Relaxed structures: GaAlNAs

In GaAlNAs, one N atom in 8 was replaced by C or Si. All runs used one cell of 32 atoms, in which the atoms and the lattice relaxed.

C substituting for N in GaAlNAs (Pmm2), 1 in 8, relaxed in PBE:
{"group": "Fmm2", "cell": {"a": 13.831, "b": 14.681, "c": 10.478}, "sites": [["Al", "8d", 0.124, 0, 0.1561], ["Al", "8d", 0.128, 0, 0.6526], ["Al", "16e", 0.1248, 0.2498, 0.6566], ["As", "16e", 0.1233, 0.1257, 0.0075], ["As", "16e", 0.127, 0.1257, 0.5039], ["C", "4a", 0, 0, 0.7424], ["Ga", "8c", 0, 0.12, 0.8416], ["Ga", "8c", 0, 0.1259, 0.3458], ["Ga", "16e", 0.2485, 0.1252, 0.8443], ["N", "4a", 0, 0, 0.246], ["N", "8b", 0.25, 0.25, 0.2446], ["N", "8c", 0, 0.25, 0.7456], ["N", "8d", 0.2483, 0, 0.2447]]}

C substituting for N in GaAlNAs (Pmm2), 1 in 8, relaxed in r2SCAN:
{"group": "Fmm2", "cell": {"a": 13.878, "b": 14.45, "c": 10.289}, "sites": [["Al", "8d", 0.1242, 0, 0.1556], ["Al", "8d", 0.1277, 0, 0.6527], ["Al", "16e", 0.1247, 0.2499, 0.6565], ["As", "16e", 0.1238, 0.1258, 0.0056], ["As", "16e", 0.1264, 0.1257, 0.5022], ["C", "4a", 0, 0, 0.7424], ["Ga", "8c", 0, 0.1204, 0.8441], ["Ga", "8c", 0, 0.1256, 0.3473], ["Ga", "16e", 0.2489, 0.1251, 0.8467], ["N", "4a", 0, 0, 0.2455], ["N", "8b", 0.25, 0.25, 0.2444], ["N", "8c", 0, 0.2493, 0.2454], ["N", "8d", 0.2483, 0, 0.2446]]}

Si substituting for N in GaAlNAs (Pmm2), 1 in 8, relaxed in PBE:
{"group": "Fmm2", "cell": {"a": 14.591, "b": 14.865, "c": 10.187}, "sites": [["Al", "8d", 0.1171, 0, 0.1526], ["Al", "8d", 0.1574, 0, 0.6441], ["Al", "16e", 0.1265, 0.2464, 0.1586], ["As", "16e", 0.1254, 0.1271, 0.5055], ["As", "16e", 0.1263, 0.1256, 0.0002], ["Ga", "8c", 0, 0.1185, 0.352], ["Ga", "8c", 0, 0.1486, 0.8531], ["Ga", "16e", 0.2468, 0.1278, 0.3473], ["N", "4a", 0, 0, 0.2446], ["N", "8b", 0.25, 0.25, 0.2423], ["N", "8c", 0, 0.2371, 0.2447], ["N", "8d", 0.2334, 0, 0.245], ["Si", "4a", 0, 0, 0.7413]]}

Si substituting for N in GaAlNAs (Pmm2), 1 in 8, relaxed in r2SCAN:
{"group": "Fmm2", "cell": {"a": 14.484, "b": 14.692, "c": 10.076}, "sites": [["Al", "8d", 0.1174, 0, 0.1524], ["Al", "8d", 0.1567, 0, 0.6436], ["Al", "16e", 0.1265, 0.2469, 0.1584], ["As", "16e", 0.1256, 0.1272, 0.5038], ["As", "16e", 0.1264, 0.1258, 0], ["Ga", "8c", 0, 0.1186, 0.3524], ["Ga", "8c", 0, 0.1486, 0.8545], ["Ga", "16e", 0.2472, 0.1276, 0.3479], ["N", "4a", 0, 0, 0.2448], ["N", "8b", 0.25, 0.25, 0.2428], ["N", "8c", 0, 0.2375, 0.2453], ["N", "8d", 0.234, 0, 0.245], ["Si", "4a", 0, 0, 0.7429]]}
